Relaxed structures: Cd3Zn3SSe5

One point defect at a time was put into Cd3Zn3SSe5: S-on-Se antisite (site 2 of 5); Se vacancy (site 4 of 5). The perfect cell has 36 atoms. Its lattice was held, and the atoms relaxed.

Cd3Zn3SSe5 (P3m1), relaxed in PBEsol (VASP):
{"group": "P3m1", "cell": {"a": 4.092, "c": 20.424}, "sites": [["Cd", "1b", "1/3", "2/3", 0.6633], ["Cd", "1c", "2/3", "1/3", 0.483], ["Cd", "1c", "2/3", "1/3", 0.8434], ["S", "1b", "1/3", "2/3", 0.2027], ["Se", "1b", "1/3", "2/3", 0.5354], ["Se", "1b", "1/3", "2/3", 0.8954], ["Se", "1c", "2/3", "1/3", 0.0519], ["Se", "1c", "2/3", "1/3", 0.3546], ["Se", "1c", "2/3", "1/3", 0.7155], ["Zn", "1b", "1/3", "2/3", 0.0148], ["Zn", "1b", "1/3", "2/3", 0.3165], ["Zn", "1c", "2/3", "1/3", 0.1718]]}

A neutral S-on-Se antisite (site 2 of 5) in Cd3Zn3SSe5 (P3m1), 36-atom cell, relaxed in PBEsol (VASP):
{"group": "P31m", "cell": {"a": 7.087, "c": 20.424}, "sites": [["Cd", "1a", 0, 0, 0.338], ["Cd", "2b", "1/3", "2/3", 0.3342], ["Cd", "3c", 0, 0.6642, 0.5166], ["Cd", "3c", 0, 0.6777, 0.1543], ["S", "1a", 0, 0, 0.104], ["S", "1a", 0, 0, 0.7976], ["S", "2b", "1/3", "2/3", 0.7983], ["Se", "1a", 0, 0, 0.4656], ["Se", "2b", "1/3", "2/3", 0.1055], ["Se", "2b", "1/3", "2/3", 0.4628], ["Se", "3c", 0, 0.6661, 0.6454], ["Se", "3c", 0, 0.6684, 0.9496], ["Se", "3c", 0, 0.6699, 0.2828], ["Zn", "1a", 0, 0, 0.6834], ["Zn", "1a", 0, 0, 0.9899], ["Zn", "2b", "1/3", "2/3", 0.6842], ["Zn", "2b", "1/3", "2/3", 0.9861], ["Zn", "3c", 0, 0.6677, 0.8294]]}

A neutral Se vacancy (site 4 of 5) in Cd3Zn3SSe5 (P3m1), 36-atom cell, relaxed in PBEsol (VASP):
{"group": "P31m", "cell": {"a": 7.087, "c": 20.424}, "sites": [["Cd", "1a", 0, 0, 0.3713], ["Cd", "2b", "1/3", "2/3", 0.338], ["Cd", "3c", 0, 0.6737, 0.1642], ["Cd", "3c", 0, 0.7307, 0.5032], ["S", "1a", 0, 0, 0.7955], ["S", "2b", "1/3", "2/3", 0.7901], ["Se", "1a", 0, 0, 0.1056], ["Se", "2b", "1/3", "2/3", 0.1113], ["Se", "2b", "1/3", "2/3", 0.4678], ["Se", "3c", 0, 0.6639, 0.9478], ["Se", "3c", 0, 0.6748, 0.6351], ["Se", "3c", 0, 0.6901, 0.2948], ["Zn", "1a", 0, 0, 0.6814], ["Zn", "1a", 0, 0, 0.9846], ["Zn", "2b", "1/3", "2/3", 0.6734], ["Zn", "2b", "1/3", "2/3", 0.9894], ["Zn", "3c", 0, 0.6635, 0.8256]]}
